Relaxed structures: ScInN2

Films of ScInN2 with (100) faces were cut to different thicknesses. Each has the bulk's composition, and bare surfaces. The in-plane lattice was held at the bulk's, and all atoms relaxed.

ScInN2 (C2/m), relaxed in LDA (VASP):
{"group": "C2/m", "cell": {"a": 13.99, "b": 3.223, "c": 6.352, "beta": 103.6}, "sites": [["In", "2b", 0, 0.5, 0], ["In", "4i", 0.1662, 0, 0.8256], ["N", "4i", 0.0032, 0, 0.2624], ["N", "4i", 0.1662, 0.5, 0.0831], ["N", "4i", 0.1671, 0.5, 0.5663], ["Sc", "2d", 0, 0.5, 0.5], ["Sc", "4i", 0.1666, 0, 0.3318]]}

The (100) surface of ScInN2 (C2/m), 6.8 Å film, relaxed in LDA (VASP):
12
Lattice="3.2233 0 0 0 6.3519 0 0 0 17.5429" pbc="T T F"
In 1.612 0 6.511
N 0 1.611 6.497
N 0 4.714 6.545
Sc 1.612 3.209 6.581
N 1.612 3.308 8.687
In 0 1.645 8.771
Sc 0 4.821 8.771
N 1.612 6.335 8.856
Sc 1.612 0.082 10.962
N 0 1.68 11.046
In 1.612 3.291 11.032
N 0 4.928 10.997

The (100) surface of ScInN2 (C2/m), 13.6 Å film, relaxed in LDA (VASP):
24
Lattice="3.2233 0 0 0 6.3519 0 0 0 24.3415" pbc="T T F"
N 0 1.613 6.48
In 1.612 6.349 6.503
Sc 1.612 3.211 6.586
N 0 4.706 6.551
In 0 1.635 8.746
N 1.612 3.303 8.705
Sc 0 4.857 8.775
N 1.612 6.339 8.832
Sc 1.612 0.091 11.038
N 0 1.67 11.022
In 1.612 3.296 11.027
N 0 4.941 11.047
In 0 1.64 13.314
N 1.612 3.266 13.32
Sc 0 4.845 13.304
N 1.612 6.346 13.294
N 0 4.949 15.509
Sc 1.612 0.079 15.566
N 0 1.633 15.637
In 1.612 3.3 15.595
N 1.612 0.23 17.79
Sc 0 1.724 17.756
In 0 4.939 17.838
N 1.612 3.323 17.861

The (100) surface of ScInN2 (C2/m), 20.4 Å film, relaxed in LDA (VASP):
36
Lattice="3.2233 0 0 0 6.3519 0 0 0 31.14" pbc="T T F"
N 0 1.614 6.477
N 0 4.707 6.549
In 1.612 6.35 6.5
Sc 1.612 3.213 6.584
In 0 1.636 8.744
N 1.612 3.304 8.703
Sc 0 4.858 8.774
N 1.612 6.34 8.831
Sc 1.612 0.09 11.037
N 0 1.67 11.019
In 1.612 3.298 11.024
N 0 4.943 11.045
In 0 1.637 13.308
N 1.612 3.272 13.309
Sc 0 4.848 13.304
N 1.612 6.339 13.296
N 0 4.947 15.528
Sc 1.612 0.115 15.57
N 0 1.634 15.612
In 1.612 3.29 15.57
N 1.612 0.242 17.844
Sc 0 1.733 17.837
N 1.612 3.309 17.831
In 0 4.944 17.832
Sc 1.612 0.139 20.103
N 0 1.638 20.095
In 1.612 3.283 20.116
N 0 4.911 20.121
N 1.612 0.241 22.309
Sc 0 1.723 22.366
N 1.612 3.277 22.437
In 0 4.945 22.396
In 1.612 0.231 24.64
N 0 1.874 24.591
Sc 1.612 3.368 24.556
N 0 4.967 24.663
